Ti2TaNb3 (P-1)

The starting structure is a calculated one from the Alexandria database (agm005705297).

Method
We optimised the atoms and lattice with plane-wave r2SCAN in our DFT code, keeping the symmetry. We then ran the hybrid HSE06 (our DFT code) on the result. For comparison we relaxed it with PBEsol (our DFT code) and the machine-learned potential PET-OMat-S.

Computing times, on virtual CPUs of a shared AMD EPYC server
Method | k-points | One run
r2SCAN (our DFT code) | 6×6×5 | 91 s on 2 CPUs
r2SCAN (VASP) | 6×6×5 | not given
PBEsol (our DFT code) | 6×6×5 | 96 s on 1 CPU
r2SCAN-L (VASP) | 6×6×5 | not given
r2SCAN+D3(BJ)-ATM (our DFT code) | 6×6×5 | 1.8 min on 1 CPU
HSE06 (our DFT code) | 6×6×5 | 1.9 min on 8 CPUs
PET-OMat-S | n/a | under 1 s on 1 CPU
One run is the wall time to compute the 12-atom cell from scratch, at fixed geometry with those k-points, plus any analysis of its bands, orbitals and charges, which differs between methods.

HSE06 tends to make a metal's bands too wide and its moments too large, so a GGA is often nearer to measurement. The density of states is a broadened average over interpolated bands, and can be 20% or more from the value at the Fermi level itself.

Properties
Property | r2SCAN | HSE06 | PBEsol | PET-OMat-S
Formation energy (eV/atom) | 0.030 | n/a | 0.022 | 0.025
Volume per atom (Å³) | 17.69 | n/a | 17.17 | 17.90
Bulk modulus (GPa) | n/a | n/a | 161 | 143
Density of states within 0.4 eV of E_F (states/eV per atom) | 1.39 | 1.13 | 1.46 | n/a
Shear modulus (GPa) | n/a | n/a | 40 | 28
Debye temperature from elasticity (K) | n/a | n/a | 275 | 233
Highest phonon at Γ (cm⁻¹) | n/a | n/a | 218 | 201

It has no band gap in r2SCAN, and the states at the Fermi level are mainly Nb d and Ti d. It has none in HSE06 either.

Stability
At 0 K, PBEsol finds no imaginary vibration at the zone centre. In r2SCAN it is unstable against its elements.

Structure
data_Ti2TaNb3
_symmetry_space_group_name_H-M 'P-1'
_symmetry_Int_Tables_number 2
_cell_length_a 5.39
_cell_length_b 5.733
_cell_length_c 7.325
_cell_angle_alpha 104.85
_cell_angle_beta 96.77
_cell_angle_gamma 100.08
loop_
_atom_site_label
_atom_site_fract_x
_atom_site_fract_y
_atom_site_fract_z
Ti1 0.0698 0.3743 0.3215
Ti2 0.2644 0.6221 0.0109
Nb1 0.0898 0.876 0.3418
Nb2 0.2394 0.1214 0.9901
Nb3 0.5718 0.121 0.3242
Ta1 0.4052 0.3785 0.6554